Computed properties of Ag2BaSrSb2 (P-4m2)

This crystal was derived from NaSrAs (F-43m) by replacing 50% of the Sr by Ba in an ordered pattern, then replacing As by Sb, then replacing Na by Ag.

Method
The geometry is from r2SCAN (our DFT code, 500 eV cutoff) under symmetry constraints. Values from the hybrid HSE06 (VASP) and PBEsol (our DFT code) follow a separate relaxation.

Computing times, on virtual CPUs of a shared AMD EPYC server
Method | k-points | One run
r2SCAN (our DFT code) | 5×5×4 | 47 s on 1 CPU
PBEsol (our DFT code) | 5×5×4 | 28 s on 1 CPU
SCAN (VASP) | 5×5×4 | not given
SCAN+rVV10 (VASP) | 5×5×4 | not given
DD-r2SCANH (our DFT code) | 3×3×2 | 55 s on 1 CPU
HSE06 (VASP) | 3×3×2 | not given
One run is the wall time to compute the 6-atom cell from scratch, at fixed geometry with those k-points, plus any analysis of its bands, orbitals and charges, which differs between methods. One run of DD-r2SCANH (our DFT code) leaves out the run for its permittivity. Semilocal runs correct the energies, forces and stresses of HSE06 (VASP) for a coarse k-mesh, and a single run's time leaves them out.

A machine-learned potential finds that this structure, once disturbed, distorts and gains at least 201 meV per atom. Spin-orbit coupling is left out of the properties listed below, though the crystal holds Sb. The HSE06 k-mesh is coarse, which can put its gap about 0.05 eV off.

Structure
The crystal is tetragonal (P-4m2). Its primitive cell in JSON:
{"lattice_angstrom": [[0.0, -3.694, 3.694], [0.0, -3.694, -3.694], [7.4009, 0.0, 0.0]], "species": ["Ag", "Ag", "Sb", "Sb", "Ba", "Sr"], "fractional": [[0.0, 0.0, 0.0], [0.5, 0.5, 0.5], [0.0, 0.5, 0.7631], [0.5, 0.0, 0.2369], [0.0, 0.0, 0.5], [0.5, 0.5, 0.0]]}

Properties
Band gap (eV): r2SCAN gives 0.81, HSE06 gives 1.16, PBEsol gives 0.50
Formation energy (eV/atom): r2SCAN gives −0.613, HSE06 gives −0.629, PBEsol gives −0.484
Volume per atom (Å³): r2SCAN gives 33.66, HSE06 gives 33.81, PBEsol gives 31.84
Harmonic-mean electron mass (m_e): r2SCAN gives 0.101, HSE06 gives 0.114, PBEsol gives 0.069

In r2SCAN the gap is direct; the conduction edge is mainly Ag s and Sb s. r2SCAN+D4 in our DFT code has no result, as its dispersion term jumps near this geometry. The cohesive energies that follow leave out zero-point motion and spin-orbit coupling. Auxiliary-field quantum Monte Carlo (AFQMC, in our DFT code with VASP) gives a cohesive energy of 3.03 ± 0.12 eV/atom at the r2SCAN geometry, while PBEsol gives 3.19, r2SCAN gives 3.05, Hartree-Fock gives 1.51 and the RPA on Hartree-Fock's orbitals gives 2.72.

Stability
At 0 K, r2SCAN finds it unstable, with imaginary vibration at the zone centre (down to 33i cm⁻¹).